Relaxed structures: Sr2TiSnO6

In Sr2TiSnO6, every Ti atom was replaced by Zr, Hf or Pb. Each began in the structure of Sr2TiSnO6, and the atoms and the lattice relaxed within its symmetry.

Sr2TiSnO6 (I4/m), relaxed in AM05 (VASP):
{"group": "I4/m", "cell": {"a": 5.599, "c": 8.042}, "sites": [["O", "4e", 0, 0, 0.2439], ["O", "8h", 0.2015, 0.2859, 0], ["Sn", "2b", 0, 0, 0.5], ["Sr", "4d", 0, 0.5, 0.25], ["Ti", "2a", 0, 0, 0]]}

Sr2ZrSnO6 (I4/m), relaxed in AM05 (VASP):
{"group": "I4/m", "cell": {"a": 5.733, "c": 8.265}, "sites": [["O", "4e", 0, 0, 0.2506], ["O", "8h", 0.1955, 0.6973, 0.5], ["Sn", "2b", 0, 0, 0.5], ["Sr", "4d", 0, 0.5, 0.25], ["Zr", "2a", 0, 0, 0]]}

Sr2HfSnO6 (I4/m), unstable to distortion according to a learned potential, relaxed in AM05 (VASP):
{"group": "I4/m", "cell": {"a": 5.71, "c": 8.227}, "sites": [["Hf", "2a", 0, 0, 0], ["O", "4e", 0, 0, 0.2495], ["O", "8h", 0.1982, 0.3013, 0], ["Sn", "2b", 0, 0, 0.5], ["Sr", "4d", 0, 0.5, 0.25]]}

Sr2PbSnO6 (I4/m), unstable to distortion according to a learned potential, relaxed in r2SCAN (VASP):
{"group": "I4/m", "cell": {"a": 5.769, "c": 8.452}, "sites": [["O", "4e", 0, 0, 0.256], ["O", "8h", 0.1798, 0.6921, 0.5], ["Pb", "2a", 0, 0, 0], ["Sn", "2b", 0, 0, 0.5], ["Sr", "4d", 0, 0.5, 0.25]]}

Sr2PbSnO6 (I4/m), unstable to distortion according to a learned potential, relaxed in AM05 (VASP):
{"group": "I4/m", "cell": {"a": 5.776, "c": 8.481}, "sites": [["O", "4e", 0, 0, 0.2562], ["O", "8h", 0.1749, 0.6885, 0.5], ["Pb", "2a", 0, 0, 0], ["Sn", "2b", 0, 0, 0.5], ["Sr", "4d", 0, 0.5, 0.25]]}

Sr2HfSnO6 (I4/m), held on the lattice of Sr2TiSnO6, relaxed in r2SCAN (VASP):
{"group": "I4/m", "cell": {"a": 5.608, "c": 8.04}, "sites": [["Hf", "2a", 0, 0, 0], ["O", "4e", 0, 0, 0.2505], ["O", "8h", 0.1966, 0.6975, 0.5], ["Sn", "2b", 0, 0, 0.5], ["Sr", "4d", 0, 0.5, 0.25]]}

Sr2HfSnO6 (I4/m), held on the lattice of Sr2TiSnO6, relaxed in AM05 (VASP):
{"group": "I4/m", "cell": {"a": 5.598, "c": 8.042}, "sites": [["Hf", "2a", 0, 0, 0], ["O", "4e", 0, 0, 0.25], ["O", "8h", 0.1938, 0.306, 0], ["Sn", "2b", 0, 0, 0.5], ["Sr", "4d", 0, 0.5, 0.25]]}
